Relaxed structures: Sr3Ca3As4P2

One point defect at a time was put into Sr3Ca3As4P2: P vacancy; P-on-As antisite. The perfect cell has 36 atoms. Its lattice was held, and the atoms relaxed.

A neutral P vacancy in Sr3Ca3As4P2 (P-62m), 36-atom cell, spin-polarized, relaxed in HSE06:
{"group": "R3m", "cell": {"a": 13.846, "c": 18.119}, "sites": [["As", "18c", 0.0002, 0.3302, 0.9014], ["As", "18c", 0.0007, 0.3358, 0.7637], ["Ca", "9b", 0.2004, 0.1002, 0.1693], ["Ca", "9b", 0.2024, 0.1012, 0.5001], ["Ca", "9b", 0.212, 0.106, 0.8245], ["P", "3a", 0, 0, 0.0778], ["P", "3a", 0, 0, 0.2733], ["P", "3a", 0, 0, 0.4022], ["P", "3a", 0, 0, 0.6023], ["P", "3a", 0, 0, 0.7336], ["Sr", "9b", 0.0986, 0.5493, 0.3325], ["Sr", "9b", 0.1011, 0.5505, 0.9997], ["Sr", "9b", 0.1099, 0.555, 0.669]]}

A neutral P vacancy in Sr3Ca3As4P2 (P-62m), 36-atom cell, spin-polarized, relaxed in PBEsol (doubtful):
{"group": "R3m", "cell": {"a": 13.717, "c": 17.852}, "sites": [["As", "18c", 0.0001, 0.336, 0.7624], ["As", "18c", 0.003, 0.3362, 0.5696], ["Ca", "9b", 0.2019, 0.101, 0.5006], ["Ca", "9b", 0.202, 0.101, 0.1679], ["Ca", "9b", 0.2163, 0.1082, 0.8252], ["P", "3a", 0, 0, 0.0739], ["P", "3a", 0, 0, 0.2687], ["P", "3a", 0, 0, 0.4029], ["P", "3a", 0, 0, 0.6025], ["P", "3a", 0, 0, 0.7395], ["Sr", "9b", 0.0998, 0.5499, 0.3337], ["Sr", "9b", 0.1023, 0.5512, 0.9989], ["Sr", "9b", 0.1061, 0.5531, 0.6689]]}

A neutral P vacancy in Sr3Ca3As4P2 (P-62m), 36-atom cell, spin-polarized, relaxed in r2SCAN:
{"group": "R3m", "cell": {"a": 13.827, "c": 18.181}, "sites": [["As", "18c", 0.0004, 0.3358, 0.7641], ["As", "18c", 0.0031, 0.3364, 0.5679], ["Ca", "9b", 0.2005, 0.1002, 0.1686], ["Ca", "9b", 0.2017, 0.1008, 0.5], ["Ca", "9b", 0.2127, 0.1064, 0.8251], ["P", "3a", 0, 0, 0.076], ["P", "3a", 0, 0, 0.2721], ["P", "3a", 0, 0, 0.4013], ["P", "3a", 0, 0, 0.6015], ["P", "3a", 0, 0, 0.7375], ["Sr", "9b", 0.0994, 0.5497, 0.333], ["Sr", "9b", 0.1004, 0.5502, 0.9993], ["Sr", "9b", 0.1078, 0.5539, 0.669]]}

A neutral P-on-As antisite in Sr3Ca3As4P2 (P-62m), 36-atom cell, relaxed in HSE06:
{"group": "R3", "cell": {"a": 13.846, "c": 18.119}, "sites": [["As", "3a", 0, 0, 0.0983], ["As", "3a", 0, 0, 0.2353], ["As", "3a", 0, 0, 0.4343], ["As", "3a", 0, 0, 0.7655], ["As", "3a", 0, 0, 0.9023], ["As", "9b", 0, 0.333, 0.5685], ["As", "9b", 0.0004, 0.3337, 0.4313], ["Ca", "9b", 0.2035, 0.7687, 0.833], ["Ca", "9b", 0.2036, 0.7685, 0.5001], ["Ca", "9b", 0.2047, 0.768, 0.1675], ["P", "3a", 0, 0, 0.566], ["P", "9b", 0, 0.6673, 0.7307], ["P", "9b", 0.0008, 0.6669, 0.2692], ["Sr", "9b", 0.0975, 0.2129, 0.6654], ["Sr", "9b", 0.0989, 0.2157, 0.3336], ["Sr", "9b", 0.0994, 0.2167, 0.0002]]}

A neutral P-on-As antisite in Sr3Ca3As4P2 (P-62m), 36-atom cell, relaxed in PBEsol:
{"group": "R3", "cell": {"a": 13.717, "c": 17.852}, "sites": [["As", "3a", 0, 0, 0.1], ["As", "3a", 0, 0, 0.4314], ["As", "3a", 0, 0, 0.5702], ["As", "3a", 0, 0, 0.7639], ["As", "3a", 0, 0, 0.9028], ["As", "9b", 0.0003, 0.3336, 0.9029], ["As", "9b", 0.0005, 0.3338, 0.0969], ["Ca", "9b", 0.2036, 0.7688, 0.4996], ["Ca", "9b", 0.2038, 0.7686, 0.1669], ["Ca", "9b", 0.2048, 0.7681, 0.8341], ["P", "3a", 0, 0, 0.2335], ["P", "9b", 0.0007, 0.6667, 0.0649], ["P", "9b", 0.0008, 0.6669, 0.935], ["Sr", "9b", 0.0978, 0.213, 0.332], ["Sr", "9b", 0.0992, 0.2159, 0.0002], ["Sr", "9b", 0.0998, 0.2169, 0.6669]]}

A neutral P-on-As antisite in Sr3Ca3As4P2 (P-62m), 36-atom cell, relaxed in r2SCAN:
{"group": "R3", "cell": {"a": 13.827, "c": 18.181}, "sites": [["As", "3a", 0, 0, 0.0986], ["As", "3a", 0, 0, 0.235], ["As", "3a", 0, 0, 0.4346], ["As", "3a", 0, 0, 0.7657], ["As", "3a", 0, 0, 0.9019], ["As", "9b", 0, 0.3331, 0.5682], ["As", "9b", 0.0004, 0.3337, 0.4316], ["Ca", "9b", 0.2034, 0.7687, 0.833], ["Ca", "9b", 0.2036, 0.7685, 0.5001], ["Ca", "9b", 0.2045, 0.768, 0.1674], ["P", "3a", 0, 0, 0.5657], ["P", "9b", 0, 0.6673, 0.7307], ["P", "9b", 0.0007, 0.6669, 0.2692], ["Sr", "9b", 0.0969, 0.2128, 0.6654], ["Sr", "9b", 0.0982, 0.2154, 0.3336], ["Sr", "9b", 0.0987, 0.2163, 0.0002]]}
